Relaxed structures: BeZn4SSe4

In BeZn4SSe4, every Zn atom was replaced by Hg or Pb. Each began in the structure of BeZn4SSe4, and the atoms and the lattice relaxed within its symmetry.

BeZn4SSe4 (R3m), relaxed in OFR2 (VASP):
{"group": "R3m", "cell": {"a": 3.875, "c": 47.607}, "sites": [["Be", "3a", 0, 0, 0.799], ["S", "3a", 0, 0, 0.052], ["Se", "3a", 0, 0, 0.2483], ["Se", "3a", 0, 0, 0.4519], ["Se", "3a", 0, 0, 0.6513], ["Se", "3a", 0, 0, 0.8456], ["Zn", "3a", 0, 0, 0.0034], ["Zn", "3a", 0, 0, 0.1974], ["Zn", "3a", 0, 0, 0.4007], ["Zn", "3a", 0, 0, 0.6004]]}

BeZn4SSe4 (R3m), relaxed in r2SCAN+SOC (our DFT code):
{"group": "R3m", "cell": {"a": 3.898, "c": 47.862}, "sites": [["Be", "3a", 0, 0, 0.7992], ["S", "3a", 0, 0, 0.0518], ["Se", "3a", 0, 0, 0.2484], ["Se", "3a", 0, 0, 0.4519], ["Se", "3a", 0, 0, 0.6513], ["Se", "3a", 0, 0, 0.8457], ["Zn", "3a", 0, 0, 0.0033], ["Zn", "3a", 0, 0, 0.1975], ["Zn", "3a", 0, 0, 0.4006], ["Zn", "3a", 0, 0, 0.6003]]}

BeHg4SSe4 (R3m), relaxed in PBEsol (our DFT code):
{"group": "R3m", "cell": {"a": 4.144, "c": 51.713}, "sites": [["Be", "3a", 0, 0, 0.7993], ["Hg", "3a", 0, 0, 0.0049], ["Hg", "3a", 0, 0, 0.1956], ["Hg", "3a", 0, 0, 0.4042], ["Hg", "3a", 0, 0, 0.6002], ["S", "3a", 0, 0, 0.0531], ["Se", "3a", 0, 0, 0.2458], ["Se", "3a", 0, 0, 0.4551], ["Se", "3a", 0, 0, 0.6504], ["Se", "3a", 0, 0, 0.8415]]}

BeHg4SSe4 (R3m), relaxed in r2SCAN+SOC (our DFT code):
{"group": "R3m", "cell": {"a": 4.161, "c": 52.071}, "sites": [["Be", "3a", 0, 0, 0.7996], ["Hg", "3a", 0, 0, 0.0049], ["Hg", "3a", 0, 0, 0.1957], ["Hg", "3a", 0, 0, 0.4042], ["Hg", "3a", 0, 0, 0.6003], ["S", "3a", 0, 0, 0.0529], ["Se", "3a", 0, 0, 0.2458], ["Se", "3a", 0, 0, 0.4548], ["Se", "3a", 0, 0, 0.6503], ["Se", "3a", 0, 0, 0.8416]]}

BeHg4SSe4 (R3m), relaxed in HSE06 (our DFT code):
{"group": "R3m", "cell": {"a": 4.179, "c": 51.937}, "sites": [["Be", "3a", 0, 0, 0.7997], ["Hg", "3a", 0, 0, 0.0046], ["Hg", "3a", 0, 0, 0.1955], ["Hg", "3a", 0, 0, 0.4041], ["Hg", "3a", 0, 0, 0.6], ["S", "3a", 0, 0, 0.053], ["Se", "3a", 0, 0, 0.2459], ["Se", "3a", 0, 0, 0.455], ["Se", "3a", 0, 0, 0.6505], ["Se", "3a", 0, 0, 0.8417]]}

BePb4SSe4 (R3m), unstable to distortion according to a learned potential, relaxed in PBEsol (our DFT code):
{"group": "R3m", "cell": {"a": 3.937, "c": 68.631}, "sites": [["Be", "3a", 0, 0, 0.8014], ["Pb", "3a", 0, 0, 0.0059], ["Pb", "3a", 0, 0, 0.1923], ["Pb", "3a", 0, 0, 0.4093], ["Pb", "3a", 0, 0, 0.5989], ["S", "3a", 0, 0, 0.0547], ["Se", "3a", 0, 0, 0.2419], ["Se", "3a", 0, 0, 0.4612], ["Se", "3a", 0, 0, 0.6488], ["Se", "3a", 0, 0, 0.8354]]}

BePb4SSe4 (R3m), unstable to distortion according to a learned potential, relaxed in OFR2 (VASP):
{"group": "R3m", "cell": {"a": 3.934, "c": 69.286}, "sites": [["Be", "3a", 0, 0, 0.1987], ["Pb", "3a", 0, 0, 0.4012], ["Pb", "3a", 0, 0, 0.5908], ["Pb", "3a", 0, 0, 0.8078], ["Pb", "3a", 0, 0, 0.9943], ["S", "3a", 0, 0, 0.9452], ["Se", "3a", 0, 0, 0.1644], ["Se", "3a", 0, 0, 0.351], ["Se", "3a", 0, 0, 0.5388], ["Se", "3a", 0, 0, 0.7579]]}

BePb4SSe4 (R3m), unstable to distortion according to a learned potential, relaxed in r2SCAN+SOC (our DFT code):
{"group": "R3m", "cell": {"a": 3.937, "c": 72.502}, "sites": [["Be", "3a", 0, 0, 0.8017], ["Pb", "3a", 0, 0, 0.0051], ["Pb", "3a", 0, 0, 0.191], ["Pb", "3a", 0, 0, 0.4091], ["Pb", "3a", 0, 0, 0.5979], ["S", "3a", 0, 0, 0.0556], ["Se", "3a", 0, 0, 0.2423], ["Se", "3a", 0, 0, 0.4624], ["Se", "3a", 0, 0, 0.6494], ["Se", "3a", 0, 0, 0.8355]]}

BePb4SSe4 (R3m), unstable to distortion according to a learned potential, relaxed in HSE06 (our DFT code):
{"group": "R3m", "cell": {"a": 3.959, "c": 72.09}, "sites": [["Be", "3a", 0, 0, 0.8018], ["Pb", "3a", 0, 0, 0.005], ["Pb", "3a", 0, 0, 0.1909], ["Pb", "3a", 0, 0, 0.4089], ["Pb", "3a", 0, 0, 0.5979], ["S", "3a", 0, 0, 0.0557], ["Se", "3a", 0, 0, 0.2424], ["Se", "3a", 0, 0, 0.4624], ["Se", "3a", 0, 0, 0.6495], ["Se", "3a", 0, 0, 0.8355]]}
